GaScO3 (R-3c)

GaScO3 was modelled from InAlO3 (R-3c; itself made from LaAlO3 by substitution) by replacing Al by Sc, then replacing In by Ga.

Structure relaxed by PBEsol in the program VASP. Also run on that structure: the hybrid r2SCANh (our DFT code). Relaxed separately: the machine-learned potential MACE-MPA-0.

Computing times, on virtual CPUs of a shared Intel Xeon (Granite Rapids) server
Method | k-points | One run
PBEsol (VASP) | 6×6×6 | not given
r2SCAN (our DFT code) | 6×6×6 | 32 s on 1 CPU
r2SCANh (our DFT code) | 4×4×4 | 3.5 min on 1 CPU
MACE-MPA-0 | n/a | under 1 s on 1 CPU
One run is the wall time to compute the 10-atom cell from scratch, at fixed geometry with those k-points, plus any analysis of its bands, orbitals and charges, which differs between methods.

A machine-learned potential finds that this structure, once disturbed, distorts and gains at least 64 meV per atom.

The crystal is trigonal (R-3c). Its primitive cell in POSCAR format:
GaScO3
1.0
2.6296 1.5182 4.8115
-2.6296 1.5182 4.8115
0 -3.0364 4.8115
O Sc Ga
6 2 2
Direct
0.9067 0.25 0.5933
0.25 0.5933 0.9067
0.5933 0.9067 0.25
0.0933 0.75 0.4067
0.4067 0.0933 0.75
0.75 0.4067 0.0933
0 0 0
0.5 0.5 0.5
0.25 0.25 0.25
0.75 0.75 0.75

Sc has 6 O at 2.10 Å; Ga has 3 O at 1.81 Å.

Method | Band gap (eV) | Formation energy (eV/atom) | Volume per atom (Å³) | Bulk modulus (GPa)
PBEsol | 3.13 | −2.674 | 11.53 | n/a
r2SCANh | 4.71 | n/a | n/a | n/a
MACE-MPA-0 | n/a | −2.736 | 12.00 | 135

In PBEsol the gap is direct; the valence edge is mainly O p.

At 0 K, PBEsol finds it unstable, with imaginary vibration at the zone centre (down to 104i cm⁻¹).